Relaxed structures: MgTiPt6

In MgTiPt6, one Ti atom in 4 was replaced by Nb or W. All runs used one cell of 32 atoms, in which the atoms and the lattice relaxed.

MgTiPt6 (P4/mmm), relaxed in SOGGA (VASP):
{"group": "P4/mmm", "cell": {"a": 3.888, "c": 7.76}, "sites": [["Mg", "1a", 0, 0, 0], ["Pt", "1c", 0.5, 0.5, 0], ["Pt", "1d", 0.5, 0.5, 0.5], ["Pt", "4i", 0, 0.5, 0.2555], ["Ti", "1b", 0, 0, 0.5]]}

MgTiPt6 (P4/mmm), relaxed in r2SCAN+SOC (our DFT code):
{"group": "P4/mmm", "cell": {"a": 3.922, "c": 7.813}, "sites": [["Mg", "1a", 0, 0, 0], ["Pt", "1c", 0.5, 0.5, 0], ["Pt", "1d", 0.5, 0.5, 0.5], ["Pt", "4i", 0, 0.5, 0.2552], ["Ti", "1b", 0, 0, 0.5]]}

MgTiPt6 (P4/mmm), relaxed in HSE06 (our DFT code):
{"group": "P4/mmm", "cell": {"a": 3.914, "c": 7.799}, "sites": [["Mg", "1a", 0, 0, 0], ["Pt", "1c", 0.5, 0.5, 0], ["Pt", "1d", 0.5, 0.5, 0.5], ["Pt", "4i", 0, 0.5, 0.2559], ["Ti", "1b", 0, 0, 0.5]]}

Nb substituting for Ti in MgTiPt6 (P4/mmm), 1 in 4, relaxed in r2SCAN (our DFT code):
{"group": "I4/mmm", "cell": {"a": 7.865, "c": 15.674}, "sites": [["Mg", "4d", 0, 0.5, 0.25], ["Mg", "4e", 0, 0, 0.2501], ["Nb", "2a", 0, 0, 0], ["Pt", "8f", 0.25, 0.25, 0.25], ["Pt", "8h", 0.2498, 0.2498, 0.5], ["Pt", "16n", 0, 0.2496, 0.3778], ["Pt", "16n", 0, 0.251, 0.1227], ["Ti", "2b", 0, 0, 0.5], ["Ti", "4c", 0, 0.5, 0]]}

Nb substituting for Ti in MgTiPt6 (P4/mmm), 1 in 4, relaxed in PBEsol (our DFT code):
{"group": "I4/mmm", "cell": {"a": 7.824, "c": 15.603}, "sites": [["Mg", "4d", 0, 0.5, 0.25], ["Mg", "4e", 0, 0, 0.2501], ["Nb", "2a", 0, 0, 0], ["Pt", "8f", 0.25, 0.25, 0.25], ["Pt", "8h", 0.2498, 0.2498, 0.5], ["Pt", "16n", 0, 0.2496, 0.3779], ["Pt", "16n", 0, 0.251, 0.1226], ["Ti", "2b", 0, 0, 0.5], ["Ti", "4c", 0, 0.5, 0]]}

Nb substituting for Ti in MgTiPt6 (P4/mmm), 1 in 4, relaxed in SOGGA (VASP):
{"group": "I4/mmm", "cell": {"a": 7.793, "c": 15.539}, "sites": [["Mg", "4d", 0, 0.5, 0.25], ["Mg", "4e", 0, 0, 0.2501], ["Nb", "2a", 0, 0, 0], ["Pt", "8f", 0.25, 0.25, 0.25], ["Pt", "8h", 0.2497, 0.2497, 0.5], ["Pt", "16n", 0, 0.2496, 0.3778], ["Pt", "16n", 0, 0.2509, 0.1227], ["Ti", "2b", 0, 0, 0.5], ["Ti", "4c", 0, 0.5, 0]]}

Nb substituting for Ti in MgTiPt6 (P4/mmm), 1 in 4, relaxed in r2SCAN+SOC (our DFT code):
{"group": "I4/mmm", "cell": {"a": 7.862, "c": 15.648}, "sites": [["Mg", "4d", 0, 0.5, 0.25], ["Mg", "4e", 0, 0, 0.2501], ["Nb", "2a", 0, 0, 0], ["Pt", "8f", 0.25, 0.25, 0.25], ["Pt", "8h", 0.2497, 0.2497, 0.5], ["Pt", "16n", 0, 0.2496, 0.3777], ["Pt", "16n", 0, 0.251, 0.1228], ["Ti", "2b", 0, 0, 0.5], ["Ti", "4c", 0, 0.5, 0]]}

Nb substituting for Ti in MgTiPt6 (P4/mmm), 1 in 4, relaxed in HSE06 (our DFT code):
{"group": "I4/mmm", "cell": {"a": 7.843, "c": 15.627}, "sites": [["Mg", "4d", 0, 0.5, 0.25], ["Mg", "4e", 0, 0, 0.2502], ["Nb", "2a", 0, 0, 0], ["Pt", "8f", 0.25, 0.25, 0.25], ["Pt", "8h", 0.25, 0.25, 0], ["Pt", "16n", 0, 0.2495, 0.3781], ["Pt", "16n", 0, 0.2509, 0.1225], ["Ti", "2b", 0, 0, 0.5], ["Ti", "4c", 0, 0.5, 0]]}

W substituting for Ti in MgTiPt6 (P4/mmm), 1 in 4, relaxed in r2SCAN (our DFT code):
{"group": "I4/mmm", "cell": {"a": 7.86, "c": 15.654}, "sites": [["Mg", "4d", 0, 0.5, 0.25], ["Mg", "4e", 0, 0, 0.2513], ["Pt", "8f", 0.25, 0.25, 0.25], ["Pt", "8h", 0.2482, 0.2482, 0], ["Pt", "16n", 0, 0.2488, 0.1221], ["Pt", "16n", 0, 0.2502, 0.3782], ["Ti", "2b", 0, 0, 0.5], ["Ti", "4c", 0, 0.5, 0], ["W", "2a", 0, 0, 0]]}

W substituting for Ti in MgTiPt6 (P4/mmm), 1 in 4, relaxed in PBEsol (our DFT code):
{"group": "I4/mmm", "cell": {"a": 7.82, "c": 15.582}, "sites": [["Mg", "4d", 0, 0.5, 0.25], ["Mg", "4e", 0, 0, 0.2511], ["Pt", "8f", 0.25, 0.25, 0.25], ["Pt", "8h", 0.2485, 0.2485, 0], ["Pt", "16n", 0, 0.249, 0.122], ["Pt", "16n", 0, 0.2501, 0.3783], ["Ti", "2b", 0, 0, 0.5], ["Ti", "4c", 0, 0.5, 0], ["W", "2a", 0, 0, 0]]}

W substituting for Ti in MgTiPt6 (P4/mmm), 1 in 4, relaxed in SOGGA (VASP):
{"group": "I4/mmm", "cell": {"a": 7.79, "c": 15.522}, "sites": [["Mg", "4d", 0, 0.5, 0.25], ["Mg", "4e", 0, 0, 0.2511], ["Pt", "8f", 0.25, 0.25, 0.25], ["Pt", "8h", 0.2486, 0.2486, 0], ["Pt", "16n", 0, 0.2491, 0.1221], ["Pt", "16n", 0, 0.2501, 0.3782], ["Ti", "2b", 0, 0, 0.5], ["Ti", "4c", 0, 0.5, 0], ["W", "2a", 0, 0, 0]]}

W substituting for Ti in MgTiPt6 (P4/mmm), 1 in 4, relaxed in r2SCAN+SOC (our DFT code):
{"group": "I4/mmm", "cell": {"a": 7.856, "c": 15.632}, "sites": [["Mg", "4d", 0, 0.5, 0.25], ["Mg", "4e", 0, 0, 0.2512], ["Pt", "8f", 0.25, 0.25, 0.25], ["Pt", "8h", 0.2484, 0.2484, 0], ["Pt", "16n", 0, 0.2488, 0.1221], ["Pt", "16n", 0, 0.2502, 0.3781], ["Ti", "2b", 0, 0, 0.5], ["Ti", "4c", 0, 0.5, 0], ["W", "2a", 0, 0, 0]]}

W substituting for Ti in MgTiPt6 (P4/mmm), 1 in 4, relaxed in HSE06 (our DFT code):
{"group": "I4/mmm", "cell": {"a": 7.84, "c": 15.611}, "sites": [["Mg", "4d", 0, 0.5, 0.25], ["Mg", "4e", 0, 0, 0.2513], ["Pt", "8f", 0.25, 0.25, 0.25], ["Pt", "8h", 0.2479, 0.2479, 0], ["Pt", "16n", 0, 0.2487, 0.1218], ["Pt", "16n", 0, 0.2502, 0.3786], ["Ti", "2b", 0, 0, 0.5], ["Ti", "4c", 0, 0.5, 0], ["W", "2a", 0, 0, 0]]}
